Relaxed structures: TiPtSe4

In TiPtSe4, every Se atom was replaced by S or Te. Each began in the structure of TiPtSe4, and the atoms and the lattice relaxed within its symmetry.

TiPtSe4 (P2/m), unstable to distortion according to a learned potential, relaxed in PBE+D3(BJ) (VASP):
{"group": "P2/m", "cell": {"a": 5.644, "b": 3.644, "c": 6.047, "beta": 91.64}, "sites": [["Pt", "1f", 0, 0.5, 0.5], ["Se", "2m", 0.26, 0, 0.6641], ["Se", "2n", 0.2713, 0.5, 0.1678], ["Ti", "1a", 0, 0, 0]]}

TiPtS4 (P2/m), held on the lattice of TiPtSe4, relaxed in PBE+D3(BJ) (VASP):
{"group": "P2/m", "cell": {"a": 5.645, "b": 3.644, "c": 6.047, "beta": 91.63}, "sites": [["Pt", "1f", 0, 0.5, 0.5], ["S", "2m", 0.2295, 0, 0.6611], ["S", "2n", 0.2403, 0.5, 0.172], ["Ti", "1a", 0, 0, 0]]}
